Relaxed structures: Ag2Al5

One point defect at a time was put into Ag2Al5: Al vacancy (next to 8 Ag and 4 Al); N interstitial. The perfect cell has 35 atoms. Its lattice was held, and the atoms relaxed.

Ag2Al5 (I4/mmm), relaxed in r2SCAN (VASP):
{"group": "I4/mmm", "cell": {"a": 2.857, "c": 27.849}, "sites": [["Ag", "4e", 0, 0, 0.4282], ["Al", "2a", 0, 0, 0], ["Al", "4e", 0, 0, 0.1433], ["Al", "4e", 0, 0, 0.2856]]}

Ag2Al5 (I4/mmm), relaxed in PBEsol (VASP):
{"group": "I4/mmm", "cell": {"a": 2.867, "c": 27.633}, "sites": [["Ag", "4e", 0, 0, 0.429], ["Al", "2a", 0, 0, 0], ["Al", "4e", 0, 0, 0.1414], ["Al", "4e", 0, 0, 0.2861]]}

A neutral Al vacancy (next to 8 Ag and 4 Al) in Ag2Al5 (I4/mmm), 35-atom cell, relaxed in r2SCAN (VASP):
{"group": "I4/m", "cell": {"a": 6.389, "c": 27.849}, "sites": [["Ag", "4e", 0, 0, 0.4272], ["Ag", "16i", 0.1013, 0.7015, 0.0701], ["Al", "4e", 0, 0, 0.141], ["Al", "4e", 0, 0, 0.2855], ["Al", "8h", 0.098, 0.6981, 0.5], ["Al", "16i", 0.0998, 0.6996, 0.3572], ["Al", "16i", 0.1001, 0.7005, 0.2139]]}

A neutral Al vacancy (next to 8 Ag and 4 Al) in Ag2Al5 (I4/mmm), 35-atom cell, relaxed in PBEsol (VASP):
{"group": "I4/m", "cell": {"a": 6.411, "c": 27.633}, "sites": [["Ag", "4e", 0, 0, 0.4288], ["Ag", "16i", 0.1009, 0.7016, 0.0692], ["Al", "4e", 0, 0, 0.1392], ["Al", "4e", 0, 0, 0.2861], ["Al", "8h", 0.1042, 0.6969, 0.5], ["Al", "16i", 0.0996, 0.6996, 0.3592], ["Al", "16i", 0.1, 0.7004, 0.2133]]}

A neutral N interstitial in Ag2Al5 (I4/mmm), 35-atom cell, relaxed in r2SCAN (VASP):
36
Lattice="-5.7144 2.8572 0 2.8572 5.7144 0 4.2858 1.4286 -13.9244" pbc="T T T"
Ag 2.828 2.821 -12.004
Ag -0.029 5.667 -12.01
Ag 2.886 5.683 -12.01
Ag 5.744 5.671 -12.004
Ag 2.857 8.532 -11.964
Al 1.451 4.134 -10.02
Al -1.454 4.247 -9.969
Al 4.286 4.246 -10.013
Al 4.311 7.102 -9.969
Al 1.406 7.216 -10.02
N 1.429 5.675 -9.004
Al 0 2.818 -7.956
Al 2.867 2.795 -7.959
Al -0.01 8.555 -7.959
Al -0.079 5.66 -7.92
Al 2.936 5.689 -7.92
Al 1.421 1.389 -5.964
Al -1.421 4.246 -5.964
Al -1.429 7.103 -5.97
Al 1.438 4.238 -5.946
Al 1.419 7.112 -5.946
Al -2.854 2.814 -4.004
Al 0 2.818 -3.998
Al -2.86 5.679 -4.004
Al 0.001 5.668 -4.001
Al 2.856 5.682 -4.001
Ag -1.427 1.388 -2.011
Ag -4.287 4.247 -2.016
Ag -1.427 4.245 -2.016
Ag 1.427 4.247 -2.011
Ag -1.429 7.103 -2.048
Al 0 5.686 -0.053
Al -2.858 8.52 -0.053
Al -2.871 2.824 -0.046
Al 0 2.817 -0.044
Al -2.843 5.668 -0.046

A neutral N interstitial in Ag2Al5 (I4/mmm), 35-atom cell, relaxed in PBEsol (VASP):
36
Lattice="-5.7346 2.8673 0 2.8673 5.7346 0 4.3009 1.4336 -13.8164" pbc="T T T"
Ag 2.84 2.828 -11.933
Ag -0.029 5.685 -11.937
Ag 2.896 5.704 -11.937
Ag 5.762 5.694 -11.933
Ag 2.867 8.562 -11.9
Al 1.454 4.167 -10.006
Al 4.301 4.261 -9.987
Al 1.413 7.223 -10.006
Al -1.453 4.259 -9.943
Al 4.321 7.131 -9.943
N 1.434 5.695 -8.943
Al 0 2.827 -7.913
Al 2.87 2.808 -7.917
Al -0.089 5.676 -7.863
Al 2.956 5.714 -7.863
Al -0.003 8.581 -7.917
Al 1.427 1.399 -5.899
Al -1.427 4.256 -5.899
Al 1.445 4.256 -5.889
Al -1.434 7.128 -5.905
Al 1.423 7.133 -5.889
Al -2.863 2.822 -3.92
Al 0 2.827 -3.914
Al -2.871 5.7 -3.92
Al 0.001 5.685 -3.919
Al 2.866 5.704 -3.919
Ag -1.432 1.392 -1.973
Ag -4.302 4.263 -1.973
Ag -1.432 4.259 -1.973
Ag 1.432 4.263 -1.973
Ag -1.434 7.128 -2.01
Al 0 5.707 -0.052
Al -2.867 8.55 -0.052
Al -2.879 2.834 -0.045
Al 0 2.827 -0.039
Al -2.855 5.688 -0.045
